Relaxed structures from a DFT study of Sc on W's site in WS2 (P63/mmc)

They can include metastable forms and reference structures, such as a clean host or a free molecule. Learned potentials proposed many of the starting structures, and made any amorphous part.

A periodic cell (S36ScW17, charge -1), relaxed in r2SCAN+rVV10:
54
Lattice="9.5115 0 0 4.7557 8.2372 0 0 0 12.4942" pbc="T T T"
S 7.847 0.873 1.549
S 1.671 0.867 1.554
S 4.758 0.913 1.558
S 3.168 3.664 1.569
S 6.354 3.665 1.572
S 9.511 3.762 1.555
S 4.762 6.423 1.573
S 7.944 6.418 1.551
S 11.091 6.415 1.555
W 3.192 1.812 3.117
W 6.307 1.813 3.117
Sc 9.499 1.821 3.118
W 4.753 4.576 3.117
W 7.929 4.62 3.117
W 11.089 4.606 3.118
W 6.381 7.301 3.116
W 9.508 7.319 3.118
W 12.646 7.301 3.117
S 1.67 0.866 4.68
S 4.759 0.912 4.678
S 7.849 0.871 4.685
S 3.17 3.663 4.665
S 6.354 3.665 4.662
S 9.511 3.76 4.679
S 4.763 6.422 4.66
S 7.942 6.417 4.682
S 11.092 6.414 4.68
S 3.169 1.828 7.81
S 6.341 1.829 7.81
S 9.511 1.829 7.81
S 4.755 4.575 7.812
S 7.926 4.575 7.81
S 11.095 4.575 7.809
S 6.34 7.322 7.811
S 9.511 7.322 7.811
S 12.681 7.322 7.81
W 1.59 0.92 9.371
W 4.761 0.921 9.37
W 7.931 0.92 9.37
W 3.174 3.665 9.37
W 6.346 3.665 9.371
W 9.516 3.665 9.37
W 4.76 6.412 9.37
W 7.931 6.411 9.37
W 11.102 6.411 9.37
S 3.169 1.829 10.931
S 6.34 1.829 10.931
S 9.51 1.83 10.93
S 4.754 4.576 10.929
S 7.926 4.576 10.929
S 11.095 4.576 10.93
S 6.34 7.322 10.93
S 9.511 7.322 10.929
S 12.68 7.323 10.931

A periodic cell (S36ScW17, charge -1, atomic moments summing to 1.6 μB), relaxed in r2SCAN+rVV10:
54
Lattice="9.5115 0 0 4.7557 8.2372 0 0 0 12.4942" pbc="T T T"
S 1.656 0.872 1.539
S 7.854 0.874 1.541
S 9.509 3.745 1.538
S 4.752 0.914 1.554
S 3.182 3.671 1.569
S 6.353 3.663 1.573
S 4.761 6.43 1.578
S 7.947 6.416 1.555
S 11.087 6.406 1.55
W 3.185 1.83 3.119
W 6.296 1.816 3.119
Sc 9.503 1.824 3.119
W 4.762 4.585 3.119
W 7.942 4.608 3.119
W 11.096 4.59 3.119
W 6.391 7.315 3.118
W 9.514 7.321 3.119
W 12.632 7.294 3.118
S 1.657 0.87 4.699
S 4.752 0.913 4.684
S 7.854 0.873 4.697
S 3.182 3.671 4.669
S 6.353 3.663 4.664
S 9.51 3.744 4.7
S 4.761 6.429 4.659
S 7.946 6.415 4.682
S 11.088 6.406 4.687
S 3.17 1.829 7.809
S 6.34 1.829 7.809
S 9.511 1.829 7.808
S 4.755 4.575 7.809
S 7.926 4.575 7.809
S 11.095 4.575 7.808
S 6.34 7.322 7.809
S 9.51 7.321 7.81
S 12.681 7.322 7.808
W 1.59 0.92 9.369
W 4.761 0.921 9.369
W 7.931 0.92 9.368
W 3.175 3.665 9.368
W 6.346 3.665 9.368
W 9.516 3.665 9.368
W 4.76 6.412 9.369
W 7.93 6.411 9.368
W 11.102 6.411 9.368
S 3.168 1.83 10.929
S 6.341 1.83 10.929
S 9.51 1.83 10.929
S 4.755 4.576 10.928
S 7.925 4.575 10.928
S 11.095 4.576 10.928
S 6.34 7.322 10.928
S 9.511 7.321 10.927
S 12.68 7.322 10.928

A periodic cell (S36ScW17, charge +1, atomic moments summing to 1.7 μB), relaxed in r2SCAN+rVV10:
54
Lattice="9.5115 0 0 4.7557 8.2372 0 0 0 12.4942" pbc="T T T"
S 1.675 0.861 1.549
S 4.767 0.906 1.546
S 7.854 0.873 1.548
S 7.948 6.418 1.536
S 11.089 6.424 1.543
S 3.156 3.653 1.58
S 6.354 3.662 1.575
S 9.511 3.771 1.55
S 4.763 6.418 1.572
W 3.21 1.788 3.118
W 6.302 1.809 3.124
Sc 9.504 1.825 3.119
W 4.75 4.572 3.119
W 7.917 4.637 3.121
W 11.079 4.634 3.118
W 6.387 7.282 3.117
W 9.511 7.324 3.119
W 12.644 7.298 3.114
S 1.676 0.862 4.688
S 4.763 0.905 4.694
S 7.853 0.875 4.69
S 3.153 3.657 4.656
S 6.354 3.665 4.665
S 9.509 3.772 4.689
S 4.76 6.419 4.662
S 7.945 6.424 4.701
S 11.091 6.426 4.692
S 3.17 1.827 7.814
S 6.34 1.827 7.814
S 9.511 1.828 7.813
S 4.755 4.574 7.815
S 7.926 4.574 7.813
S 11.094 4.573 7.812
S 6.34 7.32 7.814
S 9.51 7.321 7.815
S 12.682 7.322 7.813
W 1.591 0.921 9.369
W 4.761 0.921 9.37
W 7.933 0.921 9.368
W 3.175 3.665 9.368
W 6.347 3.666 9.369
W 9.517 3.666 9.368
W 4.761 6.413 9.369
W 7.931 6.411 9.369
W 11.103 6.411 9.367
S 3.167 1.83 10.925
S 6.341 1.83 10.925
S 9.509 1.831 10.924
S 4.753 4.577 10.923
S 7.925 4.576 10.923
S 11.094 4.577 10.923
S 6.339 7.323 10.924
S 9.51 7.321 10.922
S 12.678 7.323 10.923

A periodic cell (S36ScW17, atomic moments summing to 0.8 μB), relaxed in r2SCAN+rVV10:
54
Lattice="9.5115 0 0 4.7557 8.2372 0 0 0 12.4942" pbc="T T T"
S 1.663 0.864 1.549
S 7.95 6.417 1.55
S 4.752 0.915 1.562
S 7.848 0.87 1.551
S 3.181 3.67 1.57
S 6.356 3.662 1.574
S 9.506 3.755 1.55
S 4.762 6.431 1.577
S 11.087 6.406 1.556
W 3.18 1.826 3.119
W 6.3 1.815 3.12
Sc 9.502 1.821 3.119
W 4.761 4.583 3.118
W 7.939 4.619 3.119
W 11.091 4.591 3.118
W 6.395 7.307 3.116
W 9.511 7.32 3.118
W 12.635 7.294 3.116
S 1.663 0.863 4.687
S 4.751 0.914 4.675
S 7.848 0.87 4.685
S 3.18 3.671 4.666
S 6.356 3.663 4.663
S 9.507 3.755 4.687
S 4.762 6.431 4.658
S 7.948 6.419 4.687
S 11.089 6.407 4.68
S 3.17 1.827 7.811
S 6.34 1.827 7.811
S 9.511 1.828 7.811
S 4.755 4.574 7.812
S 7.927 4.574 7.811
S 11.095 4.574 7.81
S 6.341 7.321 7.812
S 9.511 7.321 7.812
S 12.681 7.321 7.811
W 1.59 0.92 9.37
W 4.761 0.921 9.37
W 7.932 0.92 9.369
W 3.175 3.665 9.369
W 6.347 3.665 9.369
W 9.517 3.666 9.368
W 4.761 6.413 9.369
W 7.931 6.411 9.369
W 11.102 6.411 9.368
S 3.167 1.83 10.929
S 6.34 1.83 10.928
S 9.51 1.831 10.927
S 4.754 4.577 10.926
S 7.925 4.576 10.926
S 11.094 4.577 10.927
S 6.34 7.323 10.927
S 9.51 7.322 10.926
S 12.679 7.323 10.927

A periodic cell (S36ScW17, atomic moments summing to 2.5 μB), relaxed in r2SCAN+rVV10:
54
Lattice="9.5115 0 0 4.7557 8.2372 0 0 0 12.4942" pbc="T T T"
S 1.667 0.869 1.538
S 4.764 0.905 1.538
S 7.858 0.877 1.54
S 9.512 3.76 1.538
S 7.946 6.42 1.541
S 11.087 6.423 1.538
S 3.16 3.657 1.581
S 6.353 3.661 1.576
S 4.761 6.419 1.574
W 3.213 1.794 3.12
W 6.295 1.806 3.122
Sc 9.508 1.828 3.12
W 4.753 4.574 3.119
W 7.923 4.63 3.121
W 11.086 4.632 3.119
W 6.384 7.292 3.118
W 9.514 7.326 3.119
W 12.638 7.294 3.116
S 1.668 0.869 4.701
S 4.762 0.903 4.702
S 7.857 0.877 4.699
S 3.159 3.659 4.658
S 6.354 3.662 4.664
S 9.511 3.76 4.702
S 4.76 6.419 4.663
S 7.944 6.422 4.698
S 11.089 6.423 4.699
S 3.17 1.829 7.811
S 6.34 1.828 7.811
S 9.511 1.829 7.809
S 4.755 4.575 7.81
S 7.926 4.575 7.81
S 11.095 4.574 7.809
S 6.34 7.321 7.811
S 9.51 7.322 7.812
S 12.682 7.322 7.81
W 1.59 0.92 9.368
W 4.761 0.921 9.37
W 7.932 0.92 9.368
W 3.175 3.665 9.368
W 6.346 3.665 9.368
W 9.516 3.665 9.368
W 4.761 6.412 9.368
W 7.93 6.411 9.368
W 11.102 6.411 9.367
S 3.167 1.83 10.927
S 6.341 1.83 10.926
S 9.51 1.83 10.927
S 4.754 4.576 10.926
S 7.925 4.575 10.925
S 11.095 4.576 10.925
S 6.34 7.322 10.926
S 9.51 7.32 10.924
S 12.68 7.322 10.925

A periodic cell (S36ScW17, charge -2, atomic moments summing to 0.8 μB), relaxed in r2SCAN+rVV10:
54
Lattice="9.5115 0 0 4.7557 8.2372 0 0 0 12.4942" pbc="T T T"
S 1.662 0.875 1.543
S 4.759 0.913 1.549
S 7.854 0.876 1.54
S 9.513 3.752 1.545
S 3.168 3.663 1.572
S 6.353 3.665 1.573
S 4.762 6.419 1.574
S 7.941 6.417 1.557
S 11.092 6.416 1.55
W 3.197 1.811 3.119
W 6.304 1.815 3.119
Sc 9.501 1.821 3.119
W 4.754 4.576 3.119
W 7.929 4.613 3.119
W 11.09 4.609 3.119
W 6.374 7.304 3.119
W 9.511 7.322 3.119
W 12.649 7.298 3.119
S 1.663 0.873 4.694
S 4.76 0.912 4.689
S 7.854 0.875 4.698
S 3.169 3.663 4.666
S 6.353 3.665 4.664
S 9.513 3.751 4.694
S 4.763 6.418 4.664
S 7.941 6.417 4.681
S 11.093 6.415 4.687
S 3.169 1.829 7.807
S 6.341 1.829 7.806
S 9.511 1.83 7.806
S 4.755 4.576 7.807
S 7.926 4.575 7.807
S 11.095 4.575 7.806
S 6.34 7.322 7.808
S 9.511 7.322 7.808
S 12.681 7.323 7.806
W 1.59 0.92 9.368
W 4.76 0.921 9.369
W 7.931 0.92 9.368
W 3.175 3.665 9.368
W 6.345 3.665 9.369
W 9.516 3.665 9.369
W 4.76 6.411 9.368
W 7.93 6.411 9.368
W 11.102 6.411 9.368
S 3.169 1.829 10.931
S 6.341 1.829 10.931
S 9.511 1.83 10.931
S 4.755 4.575 10.93
S 7.925 4.575 10.929
S 11.096 4.576 10.93
S 6.34 7.322 10.93
S 9.511 7.321 10.929
S 12.681 7.322 10.93

A periodic cell (S36ScW17, charge -3), relaxed in r2SCAN+rVV10:
54
Lattice="9.5115 0 0 4.7557 8.2372 0 0 0 12.4942" pbc="T T T"
S 1.655 0.883 1.532
S 4.762 0.912 1.538
S 7.862 0.882 1.529
S 9.516 3.741 1.532
S 11.094 6.419 1.544
S 3.167 3.662 1.574
S 6.35 3.665 1.573
S 4.762 6.417 1.576
S 7.938 6.416 1.563
W 3.204 1.807 3.12
W 6.3 1.816 3.118
Sc 9.501 1.822 3.12
W 4.753 4.575 3.119
W 7.93 4.604 3.118
W 11.09 4.614 3.119
W 6.367 7.31 3.121
W 9.515 7.326 3.12
W 12.649 7.296 3.121
S 1.656 0.882 4.709
S 4.763 0.911 4.7
S 7.862 0.88 4.711
S 3.167 3.662 4.664
S 6.35 3.666 4.663
S 9.516 3.74 4.707
S 4.761 6.415 4.665
S 7.938 6.415 4.676
S 11.094 6.418 4.695
S 3.17 1.829 7.804
S 6.341 1.829 7.803
S 9.51 1.831 7.803
S 4.755 4.577 7.802
S 7.925 4.575 7.805
S 11.095 4.576 7.804
S 6.338 7.322 7.805
S 9.51 7.322 7.805
S 12.681 7.325 7.803
W 1.59 0.92 9.367
W 4.761 0.921 9.368
W 7.931 0.92 9.368
W 3.176 3.665 9.368
W 6.344 3.663 9.367
W 9.517 3.666 9.369
W 4.758 6.41 9.368
W 7.929 6.411 9.368
W 11.103 6.411 9.367
S 3.17 1.829 10.933
S 6.342 1.827 10.934
S 9.511 1.829 10.933
S 4.756 4.575 10.933
S 7.924 4.574 10.93
S 11.096 4.576 10.931
S 6.339 7.322 10.931
S 9.511 7.32 10.931
S 12.681 7.322 10.932

A periodic cell (S76ScW37, charge -1), relaxed in r2SCAN+rVV10:
114
Lattice="-11.0967 -8.2372 0 -12.6819 5.4914 0 -6.341 0 -12.4942" pbc="T T T"
S -15.745 -7.379 -10.935
S -23.75 -4.583 -10.938
S -20.583 -4.585 -10.92
S -14.284 -4.588 -10.92
S -17.436 -4.449 -10.932
S -25.309 -1.85 -10.936
S -9.556 -1.863 -10.938
S -22.171 -1.832 -10.935
S -19.03 -1.769 -10.937
S -15.847 -1.776 -10.937
S -12.702 -1.846 -10.938
S -23.791 0.901 -10.936
S -20.615 0.939 -10.936
S -17.441 0.945 -10.937
S -14.265 0.917 -10.942
S -11.143 0.894 -10.936
S -8.03 0.855 -10.933
S -15.808 3.634 -10.935
S -19.022 3.687 -10.921
Sc -17.432 -6.406 -9.373
W -14.204 -6.439 -9.373
W -25.326 -3.677 -9.374
W -22.165 -3.668 -9.373
W -12.698 -3.675 -9.374
W -19.02 -3.584 -9.373
W -15.85 -3.589 -9.373
W -23.752 -0.924 -9.374
W -20.61 -0.883 -9.374
W -17.437 -0.874 -9.373
W -14.263 -0.898 -9.374
W -11.128 -0.936 -9.374
W -7.986 -0.95 -9.374
W -22.216 1.818 -9.374
W -15.838 1.823 -9.374
W -12.694 1.827 -9.374
W -9.568 1.797 -9.374
W -19.026 1.859 -9.374
W -17.378 4.546 -9.374
S -15.744 -7.379 -7.811
S -20.583 -4.585 -7.827
S -14.283 -4.588 -7.827
S -11.109 -4.59 -7.811
S -17.436 -4.449 -7.814
S -25.309 -1.85 -7.811
S -9.556 -1.863 -7.81
S -22.171 -1.832 -7.812
S -19.03 -1.768 -7.81
S -15.846 -1.776 -7.809
S -12.701 -1.846 -7.809
S -20.614 0.939 -7.812
S -17.441 0.946 -7.811
S -14.265 0.917 -7.806
S -11.143 0.894 -7.811
S -8.031 0.855 -7.814
S -15.808 3.634 -7.813
S -19.022 3.687 -7.827
S -12.653 3.654 -7.81
S -17.437 -6.406 -4.691
S -14.265 -6.407 -4.688
S -11.096 -6.406 -4.684
S -22.192 -3.659 -4.686
S -19.022 -3.66 -4.689
S -15.851 -3.661 -4.688
S -12.681 -3.662 -4.685
S -9.512 -3.661 -4.685
S -20.608 -0.914 -4.686
S -17.437 -0.916 -4.688
S -14.266 -0.915 -4.686
S -11.096 -0.915 -4.686
S -7.926 -0.915 -4.689
S -4.755 -0.915 -4.689
S -19.023 1.832 -4.687
S -15.852 1.831 -4.687
S -12.681 1.832 -4.685
S -9.512 1.831 -4.689
S -14.267 4.578 -4.686
W -12.682 -7.322 -3.123
W -20.608 -4.575 -3.126
W -17.437 -4.576 -3.127
W -14.267 -4.577 -3.125
W -11.097 -4.576 -3.122
W -7.926 -4.576 -3.125
W -22.193 -1.829 -3.123
W -19.023 -1.83 -3.126
W -15.852 -1.831 -3.126
W -12.682 -1.831 -3.125
W -9.511 -1.83 -3.125
W -6.34 -1.83 -3.126
W -17.437 0.916 -3.127
W -14.267 0.915 -3.125
W -11.097 0.916 -3.124
W -7.926 0.916 -3.128
W -4.755 0.915 -3.128
W -15.852 3.662 -3.125
W -12.682 3.663 -3.125
S -14.268 -6.407 -1.563
S -11.096 -6.407 -1.56
S -22.192 -3.66 -1.562
S -19.022 -3.66 -1.565
S -15.852 -3.662 -1.565
S -12.682 -3.66 -1.562
S -9.511 -3.66 -1.562
S -6.341 -3.661 -1.565
S -20.607 -0.915 -1.562
S -17.437 -0.915 -1.565
S -14.267 -0.915 -1.564
S -11.096 -0.915 -1.563
S -7.925 -0.914 -1.566
S -4.755 -0.914 -1.565
S -15.853 1.83 -1.565
S -12.682 1.832 -1.563
S -9.51 1.831 -1.566
S -6.341 1.831 -1.567
S -14.267 4.576 -1.562

A periodic cell (S76ScW37, atomic moments summing to 0.8 μB), relaxed in r2SCAN+rVV10:
114
Lattice="-11.0967 -8.2372 0 -12.6819 5.4914 0 -6.341 0 -12.4942" pbc="T T T"
S -15.749 -7.382 -10.938
S -23.75 -4.578 -10.936
S -20.584 -4.587 -10.916
S -14.276 -4.583 -10.925
S -17.439 -4.457 -10.938
S -9.564 -1.868 -10.947
S -25.315 -1.847 -10.933
S -22.172 -1.829 -10.937
S -19.029 -1.768 -10.936
S -15.846 -1.783 -10.935
S -12.7 -1.843 -10.938
S -23.788 0.902 -10.935
S -20.609 0.94 -10.936
S -17.441 0.944 -10.941
S -14.267 0.917 -10.94
S -11.146 0.894 -10.942
S -8.032 0.853 -10.936
S -15.8 3.63 -10.945
S -19.024 3.7 -10.908
Sc -17.434 -6.404 -9.372
W -14.204 -6.42 -9.372
W -25.332 -3.678 -9.373
W -22.163 -3.662 -9.373
W -12.696 -3.671 -9.373
W -19.006 -3.582 -9.372
W -15.848 -3.603 -9.372
W -8.02 -0.955 -9.373
W -23.751 -0.924 -9.373
W -20.613 -0.884 -9.373
W -17.437 -0.873 -9.373
W -14.262 -0.9 -9.373
W -11.124 -0.933 -9.374
W -22.21 1.819 -9.373
W -15.844 1.823 -9.373
W -12.692 1.83 -9.374
W -9.587 1.797 -9.374
W -19.021 1.857 -9.373
W -17.342 4.549 -9.372
S -15.749 -7.383 -7.806
S -20.585 -4.588 -7.83
S -14.275 -4.583 -7.82
S -11.106 -4.589 -7.812
S -17.439 -4.458 -7.807
S -9.564 -1.868 -7.8
S -25.314 -1.847 -7.813
S -22.171 -1.829 -7.809
S -19.028 -1.768 -7.809
S -15.845 -1.783 -7.811
S -12.699 -1.842 -7.808
S -20.609 0.94 -7.81
S -17.441 0.945 -7.806
S -14.266 0.917 -7.806
S -11.147 0.894 -7.805
S -8.034 0.853 -7.81
S -15.8 3.629 -7.801
S -19.025 3.7 -7.839
S -12.653 3.659 -7.81
S -17.437 -6.406 -4.688
S -14.266 -6.407 -4.686
S -11.096 -6.406 -4.683
S -22.192 -3.66 -4.685
S -19.022 -3.66 -4.686
S -15.851 -3.661 -4.686
S -12.681 -3.661 -4.684
S -9.512 -3.661 -4.684
S -20.608 -0.914 -4.685
S -17.437 -0.916 -4.686
S -14.266 -0.915 -4.684
S -11.096 -0.914 -4.684
S -7.926 -0.915 -4.687
S -4.754 -0.915 -4.687
S -19.023 1.832 -4.686
S -15.851 1.831 -4.685
S -12.681 1.832 -4.684
S -9.512 1.831 -4.686
S -14.267 4.578 -4.685
W -12.682 -7.321 -3.123
W -20.608 -4.575 -3.125
W -17.437 -4.576 -3.126
W -14.267 -4.577 -3.124
W -11.097 -4.576 -3.122
W -7.926 -4.575 -3.125
W -22.193 -1.829 -3.123
W -19.023 -1.83 -3.125
W -15.852 -1.831 -3.125
W -12.682 -1.831 -3.124
W -9.511 -1.83 -3.124
W -6.34 -1.83 -3.126
W -17.437 0.915 -3.127
W -14.267 0.915 -3.124
W -11.097 0.916 -3.123
W -7.926 0.916 -3.127
W -4.755 0.916 -3.127
W -15.852 3.661 -3.125
W -12.681 3.663 -3.124
S -14.268 -6.407 -1.563
S -11.096 -6.407 -1.561
S -22.192 -3.66 -1.563
S -19.022 -3.66 -1.565
S -15.851 -3.662 -1.564
S -12.682 -3.661 -1.562
S -9.511 -3.661 -1.563
S -6.341 -3.661 -1.565
S -20.607 -0.915 -1.563
S -17.437 -0.915 -1.565
S -14.268 -0.916 -1.563
S -11.096 -0.915 -1.563
S -7.926 -0.914 -1.565
S -4.755 -0.914 -1.565
S -15.853 1.83 -1.565
S -12.682 1.832 -1.563
S -9.51 1.831 -1.565
S -6.34 1.831 -1.566
S -14.267 4.577 -1.563

A periodic cell (S76ScW37, charge -2, atomic moments summing to 0.8 μB), relaxed in r2SCAN+rVV10:
114
Lattice="-11.0967 -8.2372 0 -12.6819 5.4914 0 -6.341 0 -12.4942" pbc="T T T"
S -15.756 -7.374 -10.946
S -23.757 -4.582 -10.934
S -20.59 -4.581 -10.919
S -14.281 -4.585 -10.919
S -17.437 -4.464 -10.946
S -9.546 -1.855 -10.936
S -25.321 -1.846 -10.937
S -22.174 -1.831 -10.934
S -19.026 -1.782 -10.937
S -15.848 -1.787 -10.937
S -12.697 -1.842 -10.934
S -23.788 0.904 -10.934
S -20.613 0.934 -10.934
S -17.439 0.939 -10.935
S -14.265 0.917 -10.939
S -11.132 0.899 -10.936
S -8.019 0.863 -10.946
S -15.816 3.64 -10.937
S -19.023 3.68 -10.919
Sc -17.437 -6.405 -9.371
W -14.213 -6.432 -9.372
W -25.335 -3.672 -9.372
W -22.175 -3.664 -9.372
W -12.694 -3.672 -9.372
W -19.025 -3.599 -9.371
W -15.849 -3.601 -9.371
W -23.758 -0.925 -9.372
W -20.605 -0.891 -9.372
W -17.438 -0.882 -9.372
W -14.267 -0.901 -9.372
W -11.12 -0.929 -9.371
W -7.973 -0.946 -9.371
W -22.212 1.822 -9.372
W -19.025 1.85 -9.372
W -15.839 1.827 -9.372
W -12.691 1.825 -9.371
W -9.561 1.807 -9.371
W -17.388 4.546 -9.372
S -15.756 -7.375 -7.797
S -20.59 -4.581 -7.824
S -14.281 -4.585 -7.824
S -11.106 -4.588 -7.81
S -17.437 -4.464 -7.797
S -9.546 -1.856 -7.807
S -25.32 -1.846 -7.807
S -22.174 -1.83 -7.81
S -19.027 -1.782 -7.806
S -15.848 -1.787 -7.806
S -12.697 -1.842 -7.809
S -20.613 0.934 -7.81
S -17.439 0.939 -7.809
S -14.265 0.917 -7.804
S -11.132 0.899 -7.806
S -8.019 0.862 -7.797
S -15.816 3.64 -7.806
S -19.022 3.68 -7.824
S -12.66 3.655 -7.809
S -17.437 -6.406 -4.691
S -14.265 -6.406 -4.686
S -11.096 -6.406 -4.682
S -22.193 -3.659 -4.685
S -19.023 -3.66 -4.688
S -15.851 -3.661 -4.688
S -12.681 -3.662 -4.685
S -9.512 -3.662 -4.684
S -20.609 -0.915 -4.684
S -17.438 -0.915 -4.686
S -14.266 -0.915 -4.685
S -11.096 -0.915 -4.686
S -7.926 -0.916 -4.688
S -4.755 -0.915 -4.687
S -19.023 1.831 -4.686
S -15.852 1.831 -4.685
S -12.682 1.832 -4.685
S -9.512 1.832 -4.688
S -14.267 4.578 -4.684
W -12.681 -7.321 -3.121
W -20.608 -4.575 -3.124
W -17.437 -4.576 -3.128
W -14.266 -4.576 -3.124
W -11.096 -4.576 -3.12
W -7.926 -4.576 -3.123
W -22.193 -1.83 -3.12
W -19.023 -1.83 -3.124
W -15.852 -1.831 -3.125
W -12.681 -1.831 -3.123
W -9.51 -1.83 -3.124
W -6.34 -1.83 -3.125
W -17.438 0.916 -3.124
W -14.267 0.916 -3.124
W -11.096 0.916 -3.125
W -7.925 0.916 -3.128
W -4.755 0.916 -3.127
W -15.852 3.662 -3.124
W -12.681 3.662 -3.123
S -14.268 -6.406 -1.561
S -11.096 -6.406 -1.556
S -22.193 -3.661 -1.56
S -19.022 -3.661 -1.563
S -15.853 -3.661 -1.563
S -12.682 -3.66 -1.56
S -9.51 -3.66 -1.56
S -6.341 -3.66 -1.562
S -20.607 -0.915 -1.56
S -17.437 -0.915 -1.563
S -14.267 -0.915 -1.563
S -11.096 -0.915 -1.562
S -7.925 -0.914 -1.564
S -4.755 -0.914 -1.563
S -15.852 1.831 -1.563
S -12.681 1.831 -1.562
S -9.51 1.83 -1.564
S -6.341 1.831 -1.566
S -14.267 4.576 -1.56

A periodic cell (S76ScW37, charge -3), relaxed in r2SCAN+rVV10:
114
Lattice="-11.0967 -8.2372 0 -12.6819 5.4914 0 -6.341 0 -12.4942" pbc="T T T"
S -15.772 -7.366 -10.96
S -17.437 -4.482 -10.96
S -8.005 0.871 -10.959
S -23.763 -4.581 -10.933
S -20.595 -4.58 -10.92
S -14.278 -4.582 -10.92
S -25.333 -1.843 -10.938
S -22.178 -1.831 -10.933
S -19.025 -1.795 -10.938
S -15.851 -1.798 -10.938
S -12.695 -1.838 -10.932
S -9.538 -1.848 -10.937
S -23.787 0.906 -10.933
S -20.613 0.93 -10.933
S -17.439 0.934 -10.933
S -14.267 0.917 -10.937
S -11.123 0.903 -10.937
S -15.826 3.647 -10.938
S -19.023 3.676 -10.919
Sc -17.437 -6.405 -9.37
W -14.22 -6.423 -9.371
W -25.344 -3.67 -9.371
W -22.181 -3.663 -9.371
W -12.691 -3.669 -9.371
W -19.03 -3.61 -9.371
W -15.845 -3.611 -9.371
W -23.764 -0.926 -9.372
W -20.604 -0.896 -9.372
W -17.438 -0.89 -9.371
W -14.272 -0.903 -9.371
W -11.115 -0.926 -9.371
W -7.965 -0.945 -9.371
W -22.21 1.826 -9.371
W -19.026 1.845 -9.371
W -15.841 1.832 -9.371
W -12.689 1.823 -9.371
W -9.557 1.815 -9.371
W -17.399 4.548 -9.371
S -15.771 -7.366 -7.782
S -20.595 -4.579 -7.823
S -14.278 -4.582 -7.823
S -11.105 -4.586 -7.811
S -17.437 -4.482 -7.782
S -25.332 -1.843 -7.805
S -22.179 -1.831 -7.81
S -19.025 -1.795 -7.805
S -15.852 -1.798 -7.805
S -12.695 -1.839 -7.81
S -9.538 -1.849 -7.805
S -20.612 0.93 -7.81
S -17.439 0.934 -7.809
S -14.267 0.917 -7.805
S -11.123 0.903 -7.805
S -8.005 0.87 -7.782
S -15.826 3.647 -7.804
S -19.023 3.676 -7.823
S -12.666 3.656 -7.81
S -17.436 -6.406 -4.693
S -14.265 -6.406 -4.687
S -11.096 -6.406 -4.682
S -22.193 -3.659 -4.685
S -19.024 -3.66 -4.689
S -15.851 -3.661 -4.689
S -12.68 -3.662 -4.685
S -9.512 -3.662 -4.684
S -20.61 -0.915 -4.684
S -17.438 -0.915 -4.687
S -14.266 -0.916 -4.685
S -11.096 -0.916 -4.686
S -7.925 -0.916 -4.689
S -4.755 -0.915 -4.688
S -19.023 1.831 -4.686
S -15.852 1.831 -4.685
S -12.682 1.832 -4.685
S -9.511 1.832 -4.689
S -14.267 4.579 -4.685
W -12.681 -7.32 -3.12
W -20.608 -4.575 -3.124
W -17.437 -4.576 -3.129
W -14.267 -4.576 -3.124
W -11.096 -4.576 -3.119
W -7.926 -4.576 -3.123
W -22.194 -1.83 -3.119
W -19.023 -1.831 -3.124
W -15.852 -1.831 -3.125
W -12.681 -1.831 -3.123
W -9.51 -1.831 -3.124
W -6.34 -1.83 -3.124
W -17.438 0.915 -3.124
W -14.266 0.915 -3.124
W -11.095 0.916 -3.125
W -7.925 0.916 -3.129
W -4.754 0.917 -3.127
W -15.852 3.662 -3.123
W -12.681 3.662 -3.123
S -14.268 -6.406 -1.56
S -11.097 -6.406 -1.554
S -22.193 -3.661 -1.559
S -19.022 -3.661 -1.563
S -15.853 -3.662 -1.563
S -12.683 -3.661 -1.559
S -9.51 -3.66 -1.559
S -6.34 -3.66 -1.561
S -20.607 -0.915 -1.559
S -17.437 -0.916 -1.562
S -14.267 -0.916 -1.562
S -11.095 -0.915 -1.562
S -7.925 -0.913 -1.564
S -4.755 -0.913 -1.562
S -15.852 1.831 -1.562
S -12.681 1.831 -1.561
S -9.51 1.83 -1.564
S -6.341 1.831 -1.566
S -14.267 4.577 -1.559

A periodic cell (S36ScW17, charge +1, net moment 2 μB), relaxed in HSE06:
54
Lattice="9.5115 0 0 4.7557 8.2372 0 0 0 12.4942" pbc="T T T"
S 7.947 6.42 1.545
S 11.085 6.424 1.549
S 1.677 0.861 1.559
S 4.764 0.902 1.552
S 7.852 0.872 1.559
S 3.153 3.651 1.593
S 6.355 3.657 1.591
S 9.511 3.773 1.56
S 4.759 6.42 1.587
W 3.217 1.783 3.12
W 6.293 1.797 3.123
Sc 9.506 1.826 3.12
W 4.751 4.572 3.119
W 7.922 4.645 3.12
W 11.079 4.643 3.118
W 6.395 7.283 3.117
W 9.513 7.325 3.119
W 12.63 7.294 3.115
S 3.151 3.655 4.645
S 6.355 3.659 4.65
S 4.757 6.421 4.648
S 1.677 0.862 4.679
S 4.762 0.901 4.688
S 7.85 0.873 4.679
S 9.51 3.774 4.679
S 7.945 6.423 4.692
S 11.087 6.425 4.687
S 3.172 1.828 7.823
S 6.341 1.828 7.823
S 9.512 1.829 7.822
S 4.756 4.574 7.823
S 7.927 4.575 7.822
S 11.096 4.574 7.821
S 6.342 7.321 7.823
S 9.511 7.322 7.823
S 12.683 7.322 7.822
W 1.591 0.92 9.369
W 4.761 0.921 9.37
W 7.932 0.921 9.368
W 3.175 3.665 9.368
W 6.347 3.665 9.368
W 9.517 3.666 9.367
W 4.761 6.413 9.368
W 7.931 6.411 9.368
W 11.102 6.412 9.366
S 3.168 1.831 10.916
S 6.342 1.831 10.915
S 9.511 1.832 10.915
S 4.754 4.577 10.913
S 7.926 4.577 10.913
S 11.095 4.579 10.913
S 6.34 7.324 10.914
S 9.512 7.322 10.913
S 12.68 7.323 10.913
